Trigonal TaSi7C3Ge5 from first principles

TaSi7C3Ge5 was built from SnSi7C3Ge5 (R3m; itself made from SiGe by substitution) by replacing Sn by Ta.

Our DFT code relaxed the cell in r2SCAN, with our DFT code's soft PAW datasets, plane waves to 500 eV, Gaussian smearing of 0.1 eV. That geometry also served for the hybrid HSE06 (our DFT code). A copy was also relaxed with PBEsol (our DFT code).

Computing times, on virtual CPUs of a shared AMD EPYC server
Method | k-points | One run
r2SCAN (our DFT code) | 9×9×9 | 2.9 min on 2 CPUs
r2SCAN (VASP) | 9×9×9 | not given
PBEsol (our DFT code) | 9×9×9 | 3.2 min on 1 CPU
r2SCAN+SOC (our DFT code) | 9×9×9 | 3.6 min on 6 CPUs
HSE06 (our DFT code) | 9×9×9 | 1.7 min on 16 CPUs
One run is the wall time to compute the 16-atom cell from scratch, at fixed geometry with those k-points, plus any analysis of its bands, orbitals and charges, which differs between methods.

The formation energy's elemental references include diamond-cubic C. HSE06 tends to make a metal's bands too wide and its moments too large, so a GGA is often nearer to measurement. The density of states is a broadened average over interpolated bands, and can be 20% or more from the value at the Fermi level itself.

data_TaSi7C3Ge5
_symmetry_space_group_name_H-M 'R3m'
_symmetry_Int_Tables_number 160
_cell_length_a 3.616
_cell_length_b 3.616
_cell_length_c 73.078
_cell_angle_alpha 90
_cell_angle_beta 90
_cell_angle_gamma 120
loop_
_atom_site_label
_atom_site_fract_x
_atom_site_fract_y
_atom_site_fract_z
C1 0 0 0.6527
C2 0 0 0.9062
C3 0 0 0.7817
Si1 0 0 0.6267
Si2 0 0 0.2472
Si3 0 0 0.8801
Si4 0 0 0.5013
Si5 0 0 0.1226
Si6 0 0 0.7556
Si7 0 0 0.3763
Ge1 0 0 0.2796
Ge2 0 0 0.5337
Ge3 0 0 0.1551
Ge4 0 0 0.4088
Ge5 0 0 0.0289
Ta1 0 0 0.9935

At 0 K, the machine-learned potential PET-MAD-S 1.6 finds no imaginary vibration at the zone centre. In r2SCAN it is unstable against its elements.

Property | Method and value
Formation energy (eV/atom) | r2SCAN gives 0.314, PBEsol gives 0.328
Volume per atom (Å³) | r2SCAN gives 17.24, PBEsol gives 17.00
Density of states within 0.4 eV of E_F (states/eV per atom) | r2SCAN gives 0.17, HSE06 gives 0.11, PBEsol gives 0.25

It has no band gap in r2SCAN. It has none in HSE06 either.